InSeI (C2/m)

This crystal was modelled from AlSeI (C2/m) by replacing Al by In.

Method
Structure relaxed by HSE06+D3 in the program VASP. Relaxed separately: r2SCAN+D3(BJ) (our DFT code) and the machine-learned potential SevenNet-l3i5+D3(BJ).

Computing times, on virtual CPUs of a shared AMD EPYC server
Method | k-points | One run
HSE06+D3 (VASP) | 3×2×3 | not given
r2SCAN+D3(BJ) (our DFT code) | 6×4×6 | 69 s on 1 CPU
MS2 (GPAW) | 6×4×6 | not given
DD-r2SCANH (VASP) | 4×2×4 | not given
SevenNet-l3i5+D3(BJ) | n/a | under 1 s on 1 CPU
One run is the wall time to compute the 6-atom cell from scratch, at fixed geometry with those k-points, plus any analysis of its bands, orbitals and charges, which differs between methods. One run of DD-r2SCANH (VASP) leaves out the run for its permittivity. Semilocal runs correct the energies, forces and stresses of HSE06+D3 (VASP) for a coarse k-mesh, and a single run's time leaves them out.

Spin-orbit coupling is left out of the properties listed below, though the crystal holds I. The formation energy's elemental references include the I2 molecule. HSE06+D3 (VASP): In tests on layered crystals, this functional mostly had a layer's own lattice within 1%, but put the layers 2 to 3% too far apart. The HSE06+D3 k-mesh is coarse, which can put its gap about 0.1 eV off.

Structure
Monoclinic, C2/m (No. 12), with a = 15.893 Å, b = 4.177 Å, c = 7.473 Å, β = 117.6°
In 4i (0.1719, 0, 0.048)
Se 4i (0.3606, 0, 0.190)
I 4i (0.1075, 0, 0.320)

In has 1 I at 2.67 and 3 Se at 2.63 to 2.68 Å.

Properties
Band gap (eV): HSE06+D3 gives 2.24, r2SCAN+D3(BJ) gives 1.58
Formation energy (eV/atom): r2SCAN+D3(BJ) gives −0.777, SevenNet-l3i5+D3(BJ) gives −0.647
Volume per atom (Å³): HSE06+D3 gives 36.65, r2SCAN+D3(BJ) gives 34.71, SevenNet-l3i5+D3(BJ) gives 34.38
Bulk modulus (GPa): SevenNet-l3i5+D3(BJ) gives 18
Harmonic-mean electron mass (m_e): r2SCAN+D3(BJ) gives 0.205
Harmonic-mean hole mass (m_e): r2SCAN+D3(BJ) gives 0.59

In HSE06+D3 the gap is direct; the valence edge is mainly I p; the conduction edge is mainly In s and Se p. rVV10 in our DFT code disagrees on the band gap, giving 0.70 eV. vdW-DF3-opt1 typically makes a semiconductor's gap 1.2 eV too narrow. VdW-DF3-opt1 in the program Quantum ESPRESSO disagrees on the band gap, giving 0.85 eV. The cohesive energies that follow leave out zero-point motion and spin-orbit coupling. Auxiliary-field quantum Monte Carlo (AFQMC, in our DFT code with VASP) gives a cohesive energy of 2.87 ± 0.11 eV/atom at the HSE06+D3 geometry, while PBEsol gives 2.92, r2SCAN gives 2.73, Hartree-Fock gives 1.59 and the RPA on Hartree-Fock's orbitals gives 2.50.

Stability
At 0 K, HSE06+D3 finds no imaginary vibration at the zone centre.